Sr2MnZnO2Te2 (Cm)

Sr2MnZnO2Te2 was built from Sr2MnZnO2S2 (P3m1) by replacing S by Te.

How was it computed?
Structure relaxed by r2SCAN in our DFT code. Relaxed separately: the hybrid HSE06 (our DFT code) and PBEsol (our DFT code).

Computing times, on virtual CPUs of a shared AMD EPYC server
Method | k-points | One run
r2SCAN (our DFT code) | 7×4×3 | 2.6 min on 2 CPUs
PBEsol (our DFT code) | 7×4×3 | 1.9 min on 2 CPUs
r2SCAN+rVV10 (our DFT code) | 7×4×3 | 59 s on 4 CPUs
HLE17 (VASP) | 7×4×3 | not given
HSE06 (our DFT code) | 3×2×1 | 60 s on 2 CPUs
r2SCANh (our DFT code) | 4×3×2 | 86 s on 6 CPUs
PBEsol+DMFT (w2dynamics) | 10×10×4 | not given
One run is the wall time to compute the 16-atom cell from scratch, at fixed geometry with those k-points, plus any analysis of its bands, orbitals and charges, which differs between methods. Semilocal runs correct the energies, forces and stresses of HSE06 (our DFT code) and r2SCANh (our DFT code) for a coarse k-mesh, and a single run's time leaves them out. DMFT's k-points and times are for primitive cells, which can have fewer atoms, and one run covers its bands and all the iterations of its loop.

The relaxed crystal lies within 0.1 Å of the higher symmetry P3m1. In a test of crystals so near a higher symmetry, about one in twenty had stopped over 1 meV per atom short of its minimum. Spin-orbit coupling is left out of the properties listed below, though the crystal holds Te. The formation energy's elemental references include antiferromagnetic fcc Mn. The HSE06 k-mesh is coarse, which can put its gap about 0.1 eV off. Bulk Sr2MnZnO2Te2 was computed with one antiparallel order, which can lower its symmetry. At its relaxed geometry under PBEsol, the parallel order ends about 225 meV per magnetic atom higher, and no other order was tried.

What does the calculation predict?
Band gap (eV): r2SCAN gives 1.89, HSE06 gives 2.59, PBEsol gives 0.96
Formation energy (eV/atom): r2SCAN gives −1.864, HSE06 gives −1.790, PBEsol gives −1.577
Volume per atom (Å³): r2SCAN gives 23.80, HSE06 gives 24.04, PBEsol gives 22.83
Bulk modulus (GPa): PBEsol gives 51

In r2SCAN the gap is indirect; the valence edge is mainly Te p and Mn d; the conduction edge is mainly Mn d. Dynamical mean-field theory (PBEsol+DMFT in w2dynamics; U = 6.8 eV and J = 0.76 eV on Mn d; a static U of 8 eV on O p and 2 eV on Te p) describes the paramagnet at 600 K. Such results depend on U and J, and a gap is typically 0.6 eV off. The paramagnet is an insulator, whose states are 24% Mn d just below the gap and 1% just above. It has a gap of about 2.0 eV and unscreened d moments of up to 4.7 μB.

What is known of its stability?
At 0 K, r2SCAN finds no imaginary vibration at the zone centre.

Where are the atoms?
The crystal is monoclinic (Cm). Its 16-atom cell in POSCAR format:
Sr2MnZnO2Te2
1.0
4.2116 0 0
0 7.2873 0.0059
0 0.0101 12.4052
O Te Mn Zn Sr
4 4 2 2 4
Direct
0.5 0.1673 0.063
0.5 0.1659 0.5599
0 0.6673 0.063
0 0.6659 0.5599
0 0.0001 0.3033
0 0.334 0.8086
0.5 0.5001 0.3033
0.5 0.834 0.8086
0.5 0.1652 0.7138
0 0.6651 0.7138
0.5 0.1669 0.2149
0 0.6669 0.2149
0 0.0008 0.0148
0 0.3332 0.5112
0.5 0.5008 0.0148
0.5 0.8332 0.5112